Relaxed structures: InGa6As3Sb4

In InGa6As3Sb4, every Ga atom was replaced by B or Al. Each began in the structure of InGa6As3Sb4, and the atoms and the lattice relaxed within its symmetry.

InB6As3Sb4 (R3m), unstable to distortion according to a learned potential, relaxed in PBEsol (VASP):
{"group": "R3m", "cell": {"a": 3.505, "c": 70.871}, "sites": [["As", "3a", 0, 0, 0.113], ["As", "3a", 0, 0, 0.4077], ["As", "3a", 0, 0, 0.9492], ["B", "3a", 0, 0, 0.142], ["B", "3a", 0, 0, 0.2733], ["B", "3a", 0, 0, 0.4371], ["B", "3a", 0, 0, 0.5624], ["B", "3a", 0, 0, 0.7318], ["B", "3a", 0, 0, 0.8522], ["In", "3a", 0, 0, 0.9893], ["Sb", "3a", 0, 0, 0.2412], ["Sb", "3a", 0, 0, 0.5309], ["Sb", "3a", 0, 0, 0.6993], ["Sb", "3a", 0, 0, 0.8206]]}

InAl6As3Sb4 (R3m), relaxed in PBEsol (VASP):
{"group": "R3m", "cell": {"a": 4.25, "c": 73.107}, "sites": [["Al", "3a", 0, 0, 0.139], ["Al", "3a", 0, 0, 0.2874], ["Al", "3a", 0, 0, 0.4288], ["Al", "3a", 0, 0, 0.5712], ["Al", "3a", 0, 0, 0.7187], ["Al", "3a", 0, 0, 0.8551], ["As", "3a", 0, 0, 0.1052], ["As", "3a", 0, 0, 0.395], ["As", "3a", 0, 0, 0.9636], ["In", "3a", 0, 0, 0.9995], ["Sb", "3a", 0, 0, 0.2508], ["Sb", "3a", 0, 0, 0.5347], ["Sb", "3a", 0, 0, 0.6824], ["Sb", "3a", 0, 0, 0.8187]]}

InAl6As3Sb4 (R3m), held on the lattice of InGa6As3Sb4, relaxed in r2SCAN (VASP):
{"group": "R3m", "cell": {"a": 4.246, "c": 72.986}, "sites": [["Al", "3a", 0, 0, 0.139], ["Al", "3a", 0, 0, 0.2873], ["Al", "3a", 0, 0, 0.4288], ["Al", "3a", 0, 0, 0.5711], ["Al", "3a", 0, 0, 0.7186], ["Al", "3a", 0, 0, 0.8551], ["As", "3a", 0, 0, 0.1053], ["As", "3a", 0, 0, 0.3951], ["As", "3a", 0, 0, 0.9635], ["In", "3a", 0, 0, 0.9996], ["Sb", "3a", 0, 0, 0.2508], ["Sb", "3a", 0, 0, 0.5347], ["Sb", "3a", 0, 0, 0.6824], ["Sb", "3a", 0, 0, 0.8187]]}

InAl6As3Sb4 (R3m), held on the lattice of InGa6As3Sb4, relaxed in PBEsol (VASP):
{"group": "R3m", "cell": {"a": 4.234, "c": 72.741}, "sites": [["Al", "3a", 0, 0, 0.1389], ["Al", "3a", 0, 0, 0.2874], ["Al", "3a", 0, 0, 0.4288], ["Al", "3a", 0, 0, 0.5712], ["Al", "3a", 0, 0, 0.7187], ["Al", "3a", 0, 0, 0.8551], ["As", "3a", 0, 0, 0.1052], ["As", "3a", 0, 0, 0.395], ["As", "3a", 0, 0, 0.9635], ["In", "3a", 0, 0, 0.9995], ["Sb", "3a", 0, 0, 0.2509], ["Sb", "3a", 0, 0, 0.5348], ["Sb", "3a", 0, 0, 0.6824], ["Sb", "3a", 0, 0, 0.8187]]}
